Relaxed structures: NiWO4

In NiWO4, one Ni atom in 4 was replaced by Li, Au or Bi. All runs used one cell of 24 atoms, in which the atoms and the lattice relaxed.

NiWO4 (P2/c), spin-polarized, not the ground state, relaxed in B3LYP:
{"group": "P2/c", "cell": {"a": 4.647, "b": 5.735, "c": 4.953, "beta": 90.06}, "sites": [["Ni", "2e", 0, 0.159, 0.75], ["O", "4g", 0.2431, 0.1251, 0.0983], ["O", "4g", 0.2832, 0.391, 0.5664], ["W", "2f", 0.5, 0.3202, 0.25]]}

Li substituting for Ni in NiWO4 (P2/c), 1 in 4, spin-polarized, not the ground state, relaxed in r2SCAN:
24
Lattice="4.5766 0 -4.8875 -4.5561 0 -4.8727 -4.5663 5.6488 0.0074" pbc="T T T"
Ni -4.555 4.782 -8.55
W -2.265 1.812 -8.536
O -1.071 0.682 -7.758
O -1.227 3.464 -7.661
O -3.241 2.248 -7.01
O -3.479 4.973 -6.873
Ni 0.013 0.878 -6.1
W -2.272 3.842 -6.099
O -1.093 4.907 -5.294
O -5.628 4.973 -5.313
O -5.866 2.248 -5.176
O -1.273 2.188 -5.233
O -3.298 3.439 -4.543
O 1.253 3.464 -4.539
O -3.456 0.647 -4.375
O 1.097 0.682 -4.442
W -2.275 1.764 -3.656
Ni -4.552 4.782 -3.635
O -1.095 0.647 -2.938
O -1.253 3.439 -2.77
O -3.278 2.188 -2.08
O -3.458 4.907 -2.019
Li 0.003 0.989 -1.22
W -2.279 3.842 -1.213

Li substituting for Ni in NiWO4 (P2/c), 1 in 4, spin-polarized, not the ground state, relaxed in PBEsol:
24
Lattice="4.5337 0 -4.8775 -4.5211 0 -4.8699 -4.5274 5.6109 0.0038" pbc="T T T"
W -2.253 1.812 -8.527
Ni -4.524 4.765 -8.536
O -1.059 0.673 -7.739
O -1.214 3.449 -7.666
O -3.228 2.232 -6.99
O -3.468 4.95 -6.871
Ni 0.008 0.853 -6.092
W -2.255 3.809 -6.094
O -1.078 4.874 -5.27
O -5.571 4.95 -5.306
O -5.811 2.232 -5.186
O -1.258 2.166 -5.243
O -3.288 3.419 -4.526
O 1.23 3.449 -4.518
O -3.443 0.632 -4.364
O 1.075 0.673 -4.445
W -2.259 1.767 -3.653
Ni -4.515 4.765 -3.641
O -1.075 0.632 -2.943
O -1.23 3.419 -2.781
O -3.26 2.166 -2.064
O -3.44 4.874 -2.037
Li 0.002 0.959 -1.218
W -2.263 3.809 -1.213

Li substituting for Ni in NiWO4 (P2/c), 1 in 4, spin-polarized, not the ground state, relaxed in r2SCAN+rVV10:
24
Lattice="4.5457 0 -4.8664 -4.5418 0 -4.867 -4.5438 5.6264 -0.0003" pbc="T T T"
W -2.268 1.802 -8.517
Ni -4.548 4.764 -8.538
O -1.078 0.671 -7.737
O -1.228 3.445 -7.647
O -3.245 2.236 -6.99
O -3.475 4.957 -6.864
Ni 0.002 0.872 -6.083
W -2.272 3.828 -6.087
O -1.096 4.899 -5.285
O -5.607 4.957 -5.303
O -5.838 2.236 -5.178
O -1.266 2.183 -5.224
O -3.295 3.425 -4.531
O 1.233 3.445 -4.52
O -3.447 0.643 -4.376
O 1.083 0.671 -4.43
W -2.27 1.758 -3.65
Ni -4.535 4.764 -3.629
O -1.093 0.643 -2.924
O -1.246 3.425 -2.769
O -3.274 2.183 -2.076
O -3.444 4.899 -2.015
Li 0 0.983 -1.217
W -2.269 3.828 -1.213

Li substituting for Ni in NiWO4 (P2/c), 1 in 4, spin-polarized, not the ground state, relaxed in HSE06:
24
Lattice="4.6392 0 -4.9113 -4.5519 0 -4.8342 -4.5956 5.6817 0.0386" pbc="T T T"
W -2.221 1.826 -8.508
Ni -4.519 4.797 -8.509
O -1.034 0.696 -7.759
O -1.199 3.481 -7.624
O -3.199 2.262 -6.988
O -3.444 4.973 -6.848
Ni 0.055 0.898 -6.091
W -2.245 3.843 -6.07
O -1.069 4.917 -5.274
O -5.638 4.973 -5.257
O -1.268 2.213 -5.2
O -5.883 2.262 -5.117
O 1.308 3.481 -4.558
O -3.278 3.459 -4.53
O 1.143 0.696 -4.423
O -3.444 0.674 -4.341
W -2.265 1.78 -3.635
Ni -4.563 4.797 -3.596
O -1.086 0.674 -2.929
O -1.252 3.459 -2.74
O -3.262 2.213 -2.07
O -3.461 4.917 -1.996
Li 0.011 1.047 -1.218
W -2.285 3.843 -1.2

Au substituting for Ni in NiWO4 (P2/c), 1 in 4, spin-polarized, not the ground state, relaxed in r2SCAN:
24
Lattice="4.7077 0 -4.9958 -4.6021 0 -4.9032 -4.6549 5.7791 0.0463" pbc="T T T"
W -2.235 1.881 -8.638
Ni -4.558 4.857 -8.547
O -1.053 0.757 -7.873
O -1.211 3.574 -7.73
O -3.237 2.372 -7.133
O -3.447 5.09 -6.867
Ni 0.066 0.92 -6.187
W -2.254 3.913 -6.181
O -5.731 5.09 -5.415
O -1.291 2.222 -5.289
O -1.104 4.925 -5.267
O -5.941 2.372 -5.148
O -3.319 3.46 -4.608
O 1.343 3.574 -4.644
O 1.185 0.757 -4.501
O -3.488 0.689 -4.342
W -2.288 1.912 -3.689
Ni -4.62 4.857 -3.734
O -1.087 0.689 -3.036
O -1.257 3.46 -2.77
O -3.284 2.222 -2.089
O -3.471 4.925 -2.111
Au 0.013 0.92 -1.237
W -2.321 3.913 -1.197

Au substituting for Ni in NiWO4 (P2/c), 1 in 4, spin-polarized, not the ground state, relaxed in PBEsol:
24
Lattice="4.6642 0 -4.9932 -4.5447 0 -4.8866 -4.6044 5.7386 0.0533" pbc="T T T"
W -2.198 1.884 -8.618
Ni -4.486 4.847 -8.526
O -1.012 0.749 -7.848
O -1.183 3.557 -7.734
O -3.204 2.345 -7.095
O -3.416 5.066 -6.857
Ni 0.075 0.888 -6.175
W -2.223 3.873 -6.165
O -5.644 5.066 -5.386
O -1.254 2.2 -5.286
O -1.072 4.89 -5.241
O -5.856 2.345 -5.148
O -3.296 3.443 -4.583
O 1.333 3.557 -4.616
O 1.161 0.749 -4.502
O -3.445 0.668 -4.348
W -2.257 1.921 -3.678
Ni -4.573 4.847 -3.717
O -1.07 0.668 -3.009
O -1.219 3.443 -2.773
O -3.261 2.2 -2.071
O -3.443 4.89 -2.115
Au 0.015 0.896 -1.235
W -2.291 3.873 -1.191

Au substituting for Ni in NiWO4 (P2/c), 1 in 4, spin-polarized, not the ground state, relaxed in r2SCAN+rVV10:
24
Lattice="4.6763 0 -4.9798 -4.5813 0 -4.8968 -4.6288 5.7567 0.0415" pbc="T T T"
W -2.231 1.874 -8.621
Ni -4.542 4.84 -8.529
O -1.055 0.746 -7.853
O -1.204 3.556 -7.717
O -3.237 2.367 -7.119
O -3.434 5.078 -6.857
Ni 0.059 0.916 -6.173
W -2.247 3.899 -6.17
O -5.705 5.078 -5.406
O -1.283 2.215 -5.282
O -1.103 4.913 -5.253
O -5.902 2.367 -5.144
O -3.313 3.445 -4.6
O 1.322 3.556 -4.629
O 1.174 0.746 -4.493
O -3.474 0.677 -4.336
W -2.279 1.905 -3.683
Ni -4.596 4.84 -3.734
O -1.084 0.677 -3.03
O -1.245 3.445 -2.766
O -3.274 2.215 -2.084
O -3.454 4.913 -2.113
Au 0.012 0.913 -1.235
W -2.31 3.899 -1.196

Au substituting for Ni in NiWO4 (P2/c), 1 in 4, spin-polarized, not the ground state, relaxed in B3LYP:
24
Lattice="4.799 0 -5.0488 -4.6559 0 -4.9218 -4.7275 5.8844 0.0635" pbc="T T T"
W -2.238 1.919 -8.693
Ni -4.594 4.911 -8.603
O -1.051 0.8 -7.934
O -1.222 3.642 -7.762
O -3.232 2.414 -7.182
O -3.466 5.155 -6.901
Ni 0.089 0.954 -6.232
W -2.272 3.982 -6.213
O -5.81 5.155 -5.436
O -1.309 2.265 -5.3
O -1.113 4.99 -5.312
O -6.044 2.414 -5.155
O 1.401 3.642 -4.701
O -3.333 3.522 -4.641
O 1.23 0.8 -4.53
O -3.519 0.737 -4.374
W -2.31 1.942 -3.707
Ni -4.682 4.911 -3.734
O -1.101 0.737 -3.04
O -1.287 3.522 -2.774
O -3.311 2.265 -2.115
O -3.507 4.99 -2.103
Au 0.018 0.961 -1.246
W -2.348 3.982 -1.202

Au substituting for Ni in NiWO4 (P2/c), 1 in 4, spin-polarized, not the ground state, relaxed in HSE06:
24
Lattice="4.7551 0 -4.992 -4.6292 0 -4.8813 -4.6921 5.8126 0.0554" pbc="T T T"
W -2.236 1.895 -8.611
Ni -4.575 4.862 -8.518
O -1.055 0.78 -7.861
O -1.224 3.589 -7.697
O -3.226 2.384 -7.111
O -3.448 5.103 -6.836
Ni 0.079 0.94 -6.171
W -2.261 3.934 -6.157
O -5.779 5.103 -5.395
O -1.307 2.239 -5.258
O -1.107 4.93 -5.261
O -6.001 2.384 -5.12
O -3.318 3.478 -4.597
O 1.381 3.589 -4.644
O 1.212 0.78 -4.481
O -3.509 0.73 -4.333
W -2.299 1.917 -3.675
Ni -4.652 4.862 -3.713
O -1.089 0.73 -3.016
O -1.28 3.478 -2.753
O -3.291 2.239 -2.092
O -3.491 4.93 -2.089
Au 0.016 0.94 -1.234
W -2.336 3.934 -1.193

Bi substituting for Ni in NiWO4 (P2/c), 1 in 4, spin-polarized, not the ground state, relaxed in r2SCAN:
24
Lattice="4.8596 0 -5.1134 -4.6786 0 -4.9518 -4.7691 5.728 0.0808" pbc="T T T"
W -2.226 1.867 -8.767
Ni -4.628 4.803 -8.582
O -1.024 0.754 -8.004
O -1.215 3.546 -7.81
O -3.261 2.369 -7.267
O -3.465 5.022 -6.905
Ni 0.113 0.907 -6.291
W -2.22 3.879 -6.262
O -5.847 5.022 -5.515
O -1.333 2.195 -5.372
O -1.059 4.927 -5.353
O -6.051 2.369 -5.153
O 1.442 3.546 -4.771
O -3.357 3.392 -4.7
O 1.25 0.754 -4.577
O -3.532 0.637 -4.267
Ni -4.684 4.803 -3.838
W -2.317 1.895 -3.734
O -1.101 0.637 -3.201
O -1.276 3.392 -2.768
O -3.301 2.195 -2.096
O -3.574 4.927 -2.116
Bi 0.023 1.02 -1.258
W -2.413 3.879 -1.206

Bi substituting for Ni in NiWO4 (P2/c), 1 in 4, spin-polarized, not the ground state, relaxed in PBEsol:
24
Lattice="4.8331 0 -5.0974 -4.6406 0 -4.9244 -4.7369 5.7194 0.0865" pbc="T T T"
W -2.2 1.893 -8.726
Ni -4.584 4.818 -8.523
O -1.011 0.777 -7.947
O -1.204 3.546 -7.78
O -3.251 2.367 -7.22
O -3.446 5.017 -6.878
Ni 0.12 0.878 -6.264
W -2.205 3.864 -6.22
O -5.787 5.017 -5.476
O -1.319 2.183 -5.359
O -1.046 4.903 -5.287
O -5.982 2.367 -5.134
O -3.348 3.389 -4.664
O 1.444 3.546 -4.748
O 1.252 0.777 -4.58
O -3.513 0.625 -4.227
Ni -4.649 4.818 -3.831
W -2.296 1.901 -3.715
O -1.079 0.625 -3.202
O -1.244 3.389 -2.766
O -3.273 2.183 -2.071
O -3.546 4.903 -2.143
Bi 0.024 0.982 -1.253
W -2.388 3.864 -1.21

Bi substituting for Ni in NiWO4 (P2/c), 1 in 4, spin-polarized, not the ground state, relaxed in r2SCAN+rVV10:
24
Lattice="4.8311 0 -5.097 -4.659 0 -4.9433 -4.7451 5.703 0.0768" pbc="T T T"
W -2.222 1.857 -8.747
Ni -4.609 4.776 -8.563
O -1.023 0.743 -7.982
O -1.202 3.532 -7.797
O -3.256 2.368 -7.255
O -3.453 5.009 -6.891
Ni 0.108 0.904 -6.275
W -2.211 3.864 -6.25
O -5.822 5.009 -5.506
O -1.323 2.185 -5.364
O -1.057 4.911 -5.332
O -6.019 2.368 -5.142
O 1.417 3.532 -4.753
O -3.351 3.375 -4.691
O 1.238 0.743 -4.568
O -3.519 0.624 -4.261
Ni -4.666 4.776 -3.834
W -2.308 1.886 -3.727
O -1.097 0.624 -3.192
O -1.265 3.375 -2.762
O -3.293 2.185 -2.089
O -3.559 4.911 -2.121
Bi 0.022 1.016 -1.255
W -2.405 3.864 -1.204

Bi substituting for Ni in NiWO4 (P2/c), 1 in 4, spin-polarized, not the ground state, relaxed in HSE06:
24
Lattice="4.8815 0 -5.1265 -4.6864 0 -4.9518 -4.7839 5.7216 0.0873" pbc="T T T"
W -2.221 1.858 -8.775
Ni -4.633 4.807 -8.594
O -1.007 0.741 -8.031
O -1.214 3.535 -7.814
O -3.247 2.36 -7.273
O -3.456 4.999 -6.905
Ni 0.122 0.938 -6.299
W -2.215 3.864 -6.27
O -5.868 4.999 -5.518
O -1.335 2.201 -5.377
O -1.06 4.917 -5.378
O -6.077 2.36 -5.15
O 1.458 3.535 -4.784
O -3.344 3.391 -4.717
O 1.251 0.741 -4.567
O -3.541 0.65 -4.271
Ni -4.691 4.807 -3.829
W -2.319 1.895 -3.736
O -1.096 0.65 -3.2
O -1.294 3.391 -2.755
O -3.302 2.201 -2.094
O -3.578 4.917 -2.093
Bi 0.024 1.039 -1.26
W -2.423 3.864 -1.202
